Relaxed structures: Mo5Si3

In Mo5Si3, one Si atom in 12 (next to 8 Mo and 2 Si) was replaced by C or Ga. All runs used one cell of 32 atoms, in which the atoms and the lattice relaxed.

Mo5Si3 (C2/c), relaxed in r2SCAN:
{"group": "C2/c", "cell": {"a": 10.813, "b": 9.643, "c": 4.893, "beta": 116.9}, "sites": [["Mo", "4e", 0, 0.4999, 0.25], ["Mo", "8f", 0.0771, 0.224, 0.0769], ["Mo", "8f", 0.2239, 0.0771, 0.7241], ["Si", "4e", 0, 0.0001, 0.25], ["Si", "8f", 0.1671, 0.3329, 0.6669]]}

Mo5Si3 (C2/c), relaxed in PBEsol:
{"group": "C2/c", "cell": {"a": 10.769, "b": 9.604, "c": 4.872, "beta": 116.9}, "sites": [["Mo", "4e", 0, 0.4999, 0.25], ["Mo", "8f", 0.0768, 0.2244, 0.0767], ["Mo", "8f", 0.2243, 0.0768, 0.7246], ["Si", "4e", 0, 0.0001, 0.25], ["Si", "8f", 0.1673, 0.3327, 0.6672]]}

Mo5Si3 (C2/c), relaxed in HSE06:
{"group": "C2/c", "cell": {"a": 10.764, "b": 9.602, "c": 4.869, "beta": 116.88}, "sites": [["Mo", "4e", 0, 0.4999, 0.25], ["Mo", "8f", 0.0774, 0.2245, 0.077], ["Mo", "8f", 0.2245, 0.0774, 0.7245], ["Si", "4e", 0, 0.0002, 0.25], ["Si", "8f", 0.1671, 0.3328, 0.6668]]}

C substituting for Si (next to 8 Mo and 2 Si) in Mo5Si3 (C2/c), 1 in 12, relaxed in r2SCAN:
32
Lattice="-4.7913 -4.7924 -2.439 4.7913 -4.7924 -2.439 0 0.0048 9.7465" pbc="T T T"
Mo 0.703 -7.513 -2.375
Si -1.604 -6.389 -2.433
Mo 2.639 -5.538 -2.428
Mo 0.002 -4.789 -1.217
Mo -0.729 -7.481 -0.052
Si 1.597 -6.393 -0.001
Mo -2.695 -5.515 0.049
Si -1.602 -3.18 0.006
Mo 0.75 -2.155 0.009
Mo 2.711 -4.082 0.058
Si -0.002 -9.569 1.206
C -4.768 -4.791 1.216
Mo -0.012 -4.791 1.216
Si -0.002 -0.012 1.226
Mo 0.75 -7.427 2.423
Si -1.602 -6.401 2.426
Mo 2.711 -5.499 2.374
Mo -2.695 -4.066 2.383
Si 1.597 -3.189 2.433
Mo -0.729 -2.101 2.484
Mo 0.002 -4.792 3.649
Mo 0.703 -2.068 4.807
Mo -0.73 -7.441 4.879
Si 1.61 -6.394 4.87
Mo -2.655 -5.522 4.862
Mo 2.639 -4.043 4.86
Si -1.604 -3.193 4.865
Mo 0.011 -4.788 6.089
Si 4.782 -4.788 6.089
Mo -2.655 -4.055 7.316
Si 1.61 -3.183 7.309
Mo -0.73 -2.135 7.3

C substituting for Si (next to 8 Mo and 2 Si) in Mo5Si3 (C2/c), 1 in 12, relaxed in PBEsol:
32
Lattice="-4.7705 -4.7714 -2.4282 4.7705 -4.7714 -2.4282 0 0.0053 9.7026" pbc="T T T"
Mo 0.698 -7.483 -2.363
Si -1.599 -6.363 -2.422
Mo 2.623 -5.51 -2.417
Mo 0.002 -4.768 -1.212
Mo -0.724 -7.45 -0.052
Si 1.592 -6.366 0
Mo -2.685 -5.487 0.05
Si -1.598 -3.164 0.004
Mo 0.744 -2.149 0.01
Mo 2.702 -4.066 0.058
Si -0.002 -9.526 1.194
C -4.749 -4.769 1.21
Mo -0.013 -4.769 1.21
Si -0.002 -0.013 1.226
Mo 0.744 -7.39 2.411
Si -1.598 -6.375 2.417
Mo 2.702 -5.473 2.362
Mo -2.685 -4.052 2.371
Si 1.592 -3.173 2.421
Mo -0.724 -2.089 2.472
Mo 0.002 -4.771 3.632
Si 1.606 -6.368 4.847
Mo -2.64 -5.494 4.841
Mo 2.623 -4.029 4.838
Si -1.599 -3.176 4.843
Mo 0.698 -2.056 4.783
Mo -0.723 -7.403 4.856
Mo 0.012 -4.767 6.062
Si 4.761 -4.767 6.062
Mo -2.64 -4.039 7.282
Si 1.606 -3.166 7.276
Mo -0.723 -2.13 7.267

C substituting for Si (next to 8 Mo and 2 Si) in Mo5Si3 (C2/c), 1 in 12, relaxed in HSE06:
32
Lattice="-4.7692 -4.7702 -2.4255 4.7692 -4.7702 -2.4255 0 0.0039 9.6945" pbc="T T T"
Mo 0.699 -7.477 -2.358
Si -1.598 -6.357 -2.422
Mo 2.625 -5.516 -2.414
Mo 0 -4.767 -1.21
Mo -0.728 -7.443 -0.054
Si 1.588 -6.362 -0.002
Si -1.594 -3.163 0.007
Mo 0.751 -2.149 0.011
Mo -2.68 -5.493 0.052
Mo 2.695 -4.064 0.06
Si -0.003 -9.524 1.194
C -4.741 -4.769 1.21
Mo -0.012 -4.769 1.21
Si -0.003 -0.013 1.226
Mo 0.751 -7.389 2.408
Si -1.594 -6.375 2.413
Mo 2.695 -5.474 2.36
Mo -2.68 -4.044 2.368
Si 1.588 -3.175 2.422
Mo -0.728 -2.095 2.474
Mo 0 -4.77 3.63
Si 1.603 -6.365 4.844
Mo -2.639 -5.499 4.836
Mo 2.625 -4.022 4.833
Si -1.598 -3.181 4.842
Mo 0.699 -2.061 4.778
Mo -0.73 -7.406 4.853
Mo 0.013 -4.767 6.057
Si 4.76 -4.767 6.057
Mo -2.639 -4.034 7.278
Si 1.603 -3.169 7.271
Mo -0.73 -2.128 7.261

Ga substituting for Si (next to 8 Mo and 2 Si) in Mo5Si3 (C2/c), 1 in 12, relaxed in r2SCAN:
32
Lattice="-4.8324 -4.8338 -2.4484 4.8324 -4.8338 -2.4484 0 -0.0001 9.7937" pbc="T T T"
Si 0 -9.663 -3.68
Mo 0.754 -7.468 -2.468
Mo 2.664 -5.581 -2.45
Si -1.612 -6.453 -2.445
Mo 0 -4.83 -1.226
Mo -0.751 -7.468 0.016
Si 1.618 -6.45 -0.004
Mo -2.635 -5.589 -0.018
Mo 2.632 -4.08 -0.017
Si -1.619 -3.222 0.003
Mo 0.747 -2.169 -0.003
Mo 0.004 -4.834 1.224
Si -1.619 -6.446 2.445
Mo -0.751 -2.199 2.433
Mo 0.747 -7.498 2.452
Mo 2.632 -5.588 2.465
Mo -2.635 -4.079 2.466
Si 1.618 -3.218 2.452
Mo 0 -4.837 3.674
Ga -0.001 0 3.673
Mo -0.75 -7.499 4.893
Si 1.612 -6.448 4.9
Mo -2.66 -5.582 4.901
Mo 2.664 -4.086 4.899
Si -1.612 -3.215 4.894
Mo 0.754 -2.2 4.916
Si -4.831 -4.834 6.121
Mo -0.005 -4.834 6.121
Si 0 -0.004 6.129
Mo -2.66 -4.086 7.341
Si 1.612 -3.219 7.342
Mo -0.75 -2.169 7.349

Ga substituting for Si (next to 8 Mo and 2 Si) in Mo5Si3 (C2/c), 1 in 12, relaxed in PBEsol:
32
Lattice="-4.8128 -4.8136 -2.4372 4.8128 -4.8136 -2.4372 0 0.0001 9.7488" pbc="T T T"
Si 0 -9.623 -3.662
Mo 0.747 -7.434 -2.456
Si -1.609 -6.429 -2.434
Mo 2.651 -5.554 -2.438
Mo 0 -4.81 -1.22
Mo -0.744 -7.434 0.014
Si 1.614 -6.427 -0.004
Mo -2.622 -5.561 -0.017
Mo 2.618 -4.067 -0.016
Si -1.615 -3.205 0.003
Mo 0.74 -2.163 -0.002
Mo 0.005 -4.814 1.219
Mo 0.74 -7.464 2.44
Si -1.615 -6.422 2.434
Si 1.614 -3.2 2.441
Mo -0.744 -2.193 2.423
Mo 2.618 -5.56 2.453
Mo -2.622 -4.066 2.454
Mo 0 -4.817 3.657
Ga 0 0 3.656
Mo -0.744 -7.464 4.871
Si 1.609 -6.424 4.878
Mo -2.647 -5.555 4.879
Mo 2.651 -4.073 4.876
Si -1.609 -3.198 4.871
Mo 0.747 -2.193 4.894
Si -4.811 -4.814 6.093
Mo -0.006 -4.814 6.093
Si 0 -0.004 6.099
Mo -2.647 -4.072 7.307
Si 1.609 -3.203 7.308
Mo -0.744 -2.163 7.315

Ga substituting for Si (next to 8 Mo and 2 Si) in Mo5Si3 (C2/c), 1 in 12, relaxed in HSE06:
32
Lattice="-4.8113 -4.8134 -2.4372 4.8113 -4.8134 -2.4372 0 0.0002 9.7486" pbc="T T T"
Si 0 -9.622 -3.664
Mo 0.754 -7.43 -2.457
Si -1.604 -6.426 -2.435
Mo 2.646 -5.561 -2.44
Mo 0 -4.81 -1.22
Mo -0.75 -7.429 0.016
Si 1.611 -6.422 -0.004
Mo -2.617 -5.569 -0.019
Mo 2.614 -4.06 -0.017
Si -1.612 -3.208 0.003
Mo 0.746 -2.167 -0.004
Mo 0.003 -4.813 1.218
Mo 0.746 -7.459 2.441
Si -1.612 -6.419 2.434
Si 1.611 -3.205 2.441
Mo -0.75 -2.197 2.421
Mo 2.614 -5.567 2.454
Mo -2.617 -4.057 2.456
Mo 0 -4.817 3.657
Ga 0 0 3.656
Mo -0.75 -7.461 4.87
Si 1.605 -6.422 4.877
Mo -2.642 -5.56 4.878
Mo 2.646 -4.066 4.877
Si -1.604 -3.201 4.872
Mo 0.754 -2.197 4.894
Si -4.809 -4.813 6.093
Mo -0.005 -4.813 6.093
Si 0 -0.004 6.101
Mo -2.642 -4.066 7.307
Si 1.605 -3.205 7.308
Mo -0.75 -2.166 7.315
